Relaxed structures: B5SbAs4

Films of B5SbAs4 with (11-20) faces were cut to different thicknesses. Each has the bulk's composition, and bare surfaces. Indices refer to the conventional cell of the ordered crystal (R3m). On the cubic axes of the simpler crystal in which Sb and As aren't told apart, (11-20) is of the type {110}. The in-plane lattice was held at the bulk's, and all atoms relaxed.

The (11-20) surface of B5SbAs4 (R3m), 3.4 Å film, relaxed in r2SCAN (VASP):
20
Lattice="14.2541 -0.0004 0 -0.8372 5.9252 0 0 0 14.7233" pbc="T T F"
Sb 13.715 3.106 6.095
As 11.156 0.63 6.447
As 2.005 5.575 6.432
As 5.328 1.947 6.464
As 7.831 4.226 6.458
B 9.336 0.083 7.133
B 11.778 2.462 7.054
B 0.193 4.982 7.098
B 3.51 1.415 7.168
B 6.005 3.717 7.15
B 6.424 0.755 7.573
B 0.611 2.02 7.625
B 8.917 3.046 7.591
B 3.091 4.377 7.555
B 11.359 5.424 7.669
As 8.25 1.264 8.266
As 2.424 2.612 8.291
As 10.737 3.592 8.277
As 4.909 4.909 8.26
Sb 14.134 0.143 8.628

The (11-20) surface of B5SbAs4 (R3m), 3.4 Å film, relaxed in PBEsol (VASP):
20
Lattice="14.2247 0.0004 0 -0.8352 5.9107 0 0 0 14.7233" pbc="T T F"
Sb 13.678 3.11 6.099
As 11.132 0.636 6.437
As 7.817 4.215 6.448
As 1.995 5.561 6.43
As 5.316 1.94 6.457
B 9.322 0.08 7.137
B 11.758 2.458 7.064
B 0.19 4.967 7.112
B 3.505 1.406 7.174
B 5.998 3.704 7.154
B 3.087 4.362 7.549
B 6.415 0.749 7.569
B 0.607 2.012 7.612
B 8.905 3.035 7.586
B 11.341 5.413 7.659
As 8.235 1.26 8.275
As 2.413 2.605 8.293
As 10.715 3.592 8.286
As 4.899 4.896 8.267
Sb 14.096 0.154 8.625

The (11-20) surface of B5SbAs4 (R3m), 5.2 Å film, relaxed in r2SCAN (VASP):
30
Lattice="14.2541 -0.0004 0 -0.8372 5.9252 0 0 0 16.4465" pbc="T T F"
Sb 13.819 2.928 6.092
As 11.173 0.602 6.341
As 7.926 4.152 6.348
As 5.463 1.815 6.353
As 2.208 5.387 6.364
B 0.27 4.944 6.728
B 9.272 0.136 6.893
B 3.55 1.38 6.895
B 11.705 2.508 6.854
B 6.014 3.717 6.889
Sb 14.149 0.122 8.223
B 6.186 0.976 8.223
As 8.233 1.279 8.223
B 0.426 2.297 8.223
As 2.48 2.524 8.223
B 8.64 3.322 8.223
As 10.699 3.646 8.223
B 2.932 4.553 8.223
As 4.971 4.855 8.223
B 11.055 5.718 8.223
B 9.272 0.136 9.554
B 3.55 1.38 9.552
B 11.705 2.508 9.593
B 6.014 3.717 9.558
B 0.27 4.944 9.718
As 11.173 0.602 10.106
As 5.463 1.815 10.094
As 7.926 4.152 10.098
As 2.208 5.387 10.082
Sb 13.819 2.928 10.354

The (11-20) surface of B5SbAs4 (R3m), 5.2 Å film, relaxed in PBEsol (VASP):
30
Lattice="14.2247 0.0004 0 -0.8352 5.9107 0 0 0 16.4465" pbc="T T F"
Sb 13.772 2.915 6.118
As 11.152 0.603 6.341
As 7.917 4.14 6.343
As 5.465 1.803 6.351
As 2.211 5.367 6.37
B 0.286 4.908 6.781
B 9.259 0.127 6.934
B 3.564 1.366 6.935
B 11.684 2.488 6.918
B 6.015 3.698 6.925
Sb 14.104 0.136 8.223
B 6.149 0.994 8.223
As 8.208 1.286 8.223
B 0.422 2.324 8.223
As 2.48 2.522 8.223
B 8.586 3.343 8.223
As 10.656 3.656 8.223
B 2.914 4.557 8.223
As 4.961 4.849 8.223
B 11.004 5.737 8.223
B 9.259 0.127 9.513
B 3.564 1.366 9.511
B 11.684 2.488 9.529
B 6.015 3.698 9.521
B 0.286 4.908 9.665
As 11.152 0.603 10.106
As 5.465 1.803 10.096
As 7.917 4.14 10.104
As 2.211 5.367 10.076
Sb 13.772 2.915 10.329

The (11-20) surface of B5SbAs4 (R3m), 6.9 Å film, relaxed in r2SCAN (VASP):
40
Lattice="14.2541 -0.0004 0 -0.8372 5.9252 0 0 0 18.1698" pbc="T T F"
Sb 13.825 2.913 5.986
As 11.195 0.571 6.397
As 5.478 1.81 6.413
As 7.913 4.152 6.412
As 2.234 5.368 6.367
B 0.279 4.896 6.71
B 9.291 0.126 6.949
B 3.561 1.36 6.935
B 11.744 2.494 6.858
B 6 3.715 6.953
B 0.468 2.241 8.072
Sb 14.211 0.082 8.199
B 6.24 0.939 8.219
As 2.5 2.488 8.213
B 8.705 3.282 8.204
As 10.752 3.596 8.229
B 2.928 4.525 8.218
B 11.141 5.645 8.204
As 8.279 1.249 8.251
As 4.969 4.834 8.252
As 11.171 0.634 9.94
As 5.388 1.871 9.918
As 7.86 4.211 9.918
B 9.124 0.319 9.966
B 3.347 1.562 9.952
B 11.559 2.682 9.965
Sb 13.792 3.045 9.97
B 5.822 3.902 9.951
As 2.082 5.451 9.956
B 0.049 5.204 10.098
B 6.418 0.752 11.217
B 8.872 3.089 11.221
B 3.143 4.323 11.235
B 11.325 5.457 11.312
B 0.698 1.933 11.46
As 8.332 1.189 11.758
As 2.652 2.405 11.803
As 10.777 3.534 11.773
As 5.059 4.773 11.757
Sb 13.406 5.875 12.184

The (11-20) surface of B5SbAs4 (R3m), 6.9 Å film, relaxed in PBEsol (VASP):
40
Lattice="14.2247 0.0004 0 -0.8352 5.9107 0 0 0 18.1698" pbc="T T F"
Sb 13.793 2.899 5.992
As 11.181 0.568 6.403
As 5.47 1.8 6.422
As 7.902 4.137 6.421
As 2.231 5.348 6.378
B 0.278 4.872 6.727
B 11.727 2.488 6.872
B 9.279 0.122 6.964
B 3.555 1.352 6.952
B 5.989 3.703 6.969
B 0.459 2.248 8.07
Sb 14.177 0.087 8.203
B 6.226 0.939 8.227
As 2.489 2.489 8.215
B 8.688 3.276 8.21
As 10.73 3.593 8.233
B 2.917 4.519 8.229
B 11.117 5.636 8.209
As 8.26 1.251 8.255
As 4.954 4.828 8.256
As 11.148 0.638 9.937
B 3.334 1.563 9.941
As 5.371 1.873 9.914
B 5.808 3.895 9.943
As 7.843 4.206 9.915
B 9.106 0.321 9.959
B 11.535 2.681 9.961
Sb 13.759 3.042 9.967
As 2.072 5.445 9.955
B 0.042 5.203 10.1
B 6.407 0.748 11.201
B 8.861 3.078 11.206
B 3.138 4.307 11.218
B 11.31 5.444 11.298
B 0.695 1.917 11.443
As 8.32 1.182 11.749
As 5.053 4.756 11.748
As 2.649 2.393 11.792
As 10.763 3.524 11.767
Sb 13.376 5.854 12.178
